Relaxed structures: HfZrS4

In HfZrS4, every Zr atom was replaced by V, Mo, Sn or W. Each began in the structure of HfZrS4, and the atoms and the lattice relaxed within its symmetry.

HfMoS4 (P-4m2), held on the lattice of HfZrS4, spin-polarized, relaxed in PBEsol (GPAW):
{"group": "P-4m2", "cell": {"a": 4.35, "c": 6.298}, "sites": [["Hf", "1a", 0, 0, 0], ["Mo", "1c", 0.5, 0.5, 0.5], ["S", "2g", 0, 0.5, 0.222], ["S", "2g", 0, 0.5, 0.7048]]}
